Relaxed structures: ZrTe2

A uniaxial stress strained ZrTe2 along [1-100]. Positive strain is tensile. The atoms and the rest of the lattice relaxed, so that the only stress is the imposed one.

ZrTe2 (P-3m1), relaxed in LDA (SIESTA):
{"group": "P-3m1", "cell": {"a": 3.872, "c": 6.516}, "sites": [["Te", "2d", "1/3", "2/3", 0.2762], ["Zr", "1a", 0, 0, 0]]}

ZrTe2 (P-3m1), +1.5% uniaxial strain along [1-100], relaxed in r2SCAN+D3(BJ) (our DFT code):
{"group": "C2/m", "cell": {"a": 7.006, "b": 3.974, "c": 6.684, "beta": 90.31}, "sites": [["Te", "4i", 0.1669, 0.5, 0.7371], ["Zr", "2a", 0, 0, 0]]}

ZrTe2 (P-3m1), +1.5% uniaxial strain along [1-100], relaxed in rVV10 (our DFT code):
{"group": "C2/m", "cell": {"a": 7.059, "b": 4.003, "c": 6.708, "beta": 90.3}, "sites": [["Te", "4i", 0.167, 0.5, 0.7329], ["Zr", "2a", 0, 0, 0]]}

ZrTe2 (P-3m1), +1.5% uniaxial strain along [1-100], relaxed in HSE06+D3(BJ) (our DFT code):
{"group": "C2/m", "cell": {"a": 6.806, "b": 3.862, "c": 6.391, "beta": 90.33}, "sites": [["Te", "4i", 0.1668, 0.5, 0.7219], ["Zr", "2a", 0, 0, 0]]}

ZrTe2 (P-3m1), +1.5% uniaxial strain along [1-100], relaxed in LDA (SIESTA):
{"group": "C2/m", "cell": {"a": 6.806, "b": 3.86, "c": 6.493, "beta": 90.34}, "sites": [["Te", "4i", 0.1669, 0.5, 0.7245], ["Zr", "2a", 0, 0, 0]]}

ZrTe2 (P-3m1), +3% uniaxial strain along [1-100], relaxed in r2SCAN+D3(BJ) (our DFT code):
{"group": "C2/m", "cell": {"a": 7.11, "b": 3.964, "c": 6.662, "beta": 90.55}, "sites": [["Te", "4i", 0.1674, 0.5, 0.7379], ["Zr", "2a", 0, 0, 0]]}

ZrTe2 (P-3m1), +3% uniaxial strain along [1-100], relaxed in rVV10 (our DFT code):
{"group": "C2/m", "cell": {"a": 7.163, "b": 3.991, "c": 6.684, "beta": 90.59}, "sites": [["Te", "4i", 0.1673, 0.5, 0.7335], ["Zr", "2a", 0, 0, 0]]}

ZrTe2 (P-3m1), +3% uniaxial strain along [1-100], relaxed in HSE06+D3(BJ) (our DFT code):
{"group": "C2/m", "cell": {"a": 6.907, "b": 3.853, "c": 6.373, "beta": 90.58}, "sites": [["Te", "4i", 0.1673, 0.5, 0.7227], ["Zr", "2a", 0, 0, 0]]}

ZrTe2 (P-3m1), +3% uniaxial strain along [1-100], relaxed in LDA (SIESTA):
{"group": "C2/m", "cell": {"a": 6.906, "b": 3.848, "c": 6.471, "beta": 90.65}, "sites": [["Te", "4i", 0.1672, 0.5, 0.7253], ["Zr", "2a", 0, 0, 0]]}

ZrTe2 (P-3m1), +4.5% uniaxial strain along [1-100], relaxed in r2SCAN+D3(BJ) (our DFT code):
{"group": "C2/m", "cell": {"a": 7.213, "b": 3.954, "c": 6.64, "beta": 90.73}, "sites": [["Te", "4i", 0.168, 0.5, 0.7388], ["Zr", "2a", 0, 0, 0]]}

ZrTe2 (P-3m1), +4.5% uniaxial strain along [1-100], relaxed in rVV10 (our DFT code):
{"group": "C2/m", "cell": {"a": 7.267, "b": 3.979, "c": 6.659, "beta": 90.81}, "sites": [["Te", "4i", 0.1678, 0.5, 0.7342], ["Zr", "2a", 0, 0, 0]]}

ZrTe2 (P-3m1), +4.5% uniaxial strain along [1-100], relaxed in HSE06+D3(BJ) (our DFT code):
{"group": "C2/m", "cell": {"a": 7.008, "b": 3.845, "c": 6.354, "beta": 90.79}, "sites": [["Te", "4i", 0.1678, 0.5, 0.7237], ["Zr", "2a", 0, 0, 0]]}

ZrTe2 (P-3m1), +4.5% uniaxial strain along [1-100], relaxed in LDA (SIESTA):
{"group": "C2/m", "cell": {"a": 7.007, "b": 3.838, "c": 6.449, "beta": 90.93}, "sites": [["Te", "4i", 0.1676, 0.5, 0.7261], ["Zr", "2a", 0, 0, 0]]}

ZrTe2 (P-3m1), +4.5% uniaxial strain along [1-100], other dimensions held, relaxed in r2SCAN+D3(BJ) (our DFT code):
{"group": "C2/m", "cell": {"a": 7.214, "b": 3.985, "c": 6.707, "beta": 90.0}, "sites": [["Te", "4i", 0.1701, 0.5, 0.742], ["Zr", "2a", 0, 0, 0]]}

ZrTe2 (P-3m1), +4.5% uniaxial strain along [1-100], other dimensions held, relaxed in rVV10 (our DFT code):
{"group": "C2/m", "cell": {"a": 7.268, "b": 4.015, "c": 6.732, "beta": 90.0}, "sites": [["Te", "4i", 0.1701, 0.5, 0.7376], ["Zr", "2a", 0, 0, 0]]}

ZrTe2 (P-3m1), +4.5% uniaxial strain along [1-100], other dimensions held, relaxed in HSE06+D3(BJ) (our DFT code):
{"group": "C2/m", "cell": {"a": 7.008, "b": 3.872, "c": 6.409, "beta": 90.0}, "sites": [["Te", "4i", 0.1702, 0.5, 0.7262], ["Zr", "2a", 0, 0, 0]]}

ZrTe2 (P-3m1), +4.5% uniaxial strain along [1-100], other dimensions held, relaxed in LDA (SIESTA):
{"group": "C2/m", "cell": {"a": 7.007, "b": 3.871, "c": 6.516, "beta": 90.0}, "sites": [["Te", "4i", 0.1704, 0.5, 0.7294], ["Zr", "2a", 0, 0, 0]]}
